Crystal record: Ru2AuAl3 (P4/mmm)

This crystal was derived from Ru2CuAl3 (P4/mmm) by replacing Cu by Au.

We optimised the atoms and lattice with plane-wave r2SCAN in our DFT code, keeping the symmetry. For comparison we relaxed it with PBEsol (our DFT code).

Computing times, on virtual CPUs of a shared Intel Xeon server
Method | k-points | One run
r2SCAN (our DFT code) | 13×13×5 | 86 s on 1 CPU
PBEsol (our DFT code) | 13×13×5 | 55 s on 1 CPU
rMS-RPBEl (VASP) | 13×13×5 | not given
rSCAN (GPAW) | 13×13×5 | not given
HSE06 (our DFT code) | 11×11×4 | 60 s on 4 CPUs
One run is the wall time to compute the 6-atom cell from scratch, at fixed geometry with those k-points, plus any analysis of its bands, orbitals and charges, which differs between methods.

The plasma energy is the unscreened one, from the bands' slopes on the Fermi surface, which was sampled on a fine grid of its own, and not on the k-mesh. It is not the plasmon's energy, which is shifted by transitions between bands. Among metals that have been measured, Drude fits to optical data mostly come within 10% of such values for simple and noble metals. They are up to about 40% lower for transition metals and their compounds, and lower still for strongly correlated ones. The mean over directions is a root mean square. Spin-orbit coupling can matter with Au: in tests on metals with 5d elements, it lowered the plasma energy by 5% typically and 17% at most. The resistivity is only the part that phonons cause in a perfect, ordered crystal, by the Boltzmann equation with harmonic phonons and no thermal expansion. In tests, half of 74 compounds measured 1.1 to 2 times r2SCAN's value, or 1.2 to 2.1 times PBEsol's, in part from their defects. A quarter measured more, carbides often several times as much, and a few about a third less than was computed. Spin-orbit coupling is left out, and can matter with Au: in tests with Ta, W, Re, Ir and Pt, leaving it out put the resistivity 4 to 36% low. The mean over directions is the inverse of the mean conductivity, and is near a polycrystal's value.

The crystal is tetragonal (P4/mmm). Its primitive cell in JSON:
{"lattice_angstrom": [[3.076, 0.0, 0.0], [0.0, 3.076, 0.0], [0.0, 0.0, 8.9002]], "species": ["Al", "Al", "Al", "Au", "Ru", "Ru"], "fractional": [[0.5, 0.5, 0.5], [0.5, 0.5, 0.1911], [0.5, 0.5, 0.8089], [0.0, 0.0, 0.0], [0.0, 0.0, 0.3323], [0.0, 0.0, 0.6677]]}

Property | Method and value
Formation energy (eV/atom) | r2SCAN gives −0.698, PBEsol gives −0.640
Volume per atom (Å³) | r2SCAN gives 14.04, PBEsol gives 13.93
Resistivity from phonons at 300 K (mean over directions), in μΩ cm | r2SCAN gives 6.60, PBEsol gives 6.72
Drude plasma energy (mean over directions), in eV | r2SCAN gives 5.29, PBEsol gives 5.18

It has no band gap in r2SCAN. It has none in HSE06 either.

At 0 K, r2SCAN finds no imaginary vibration in a supercell of 192 atoms.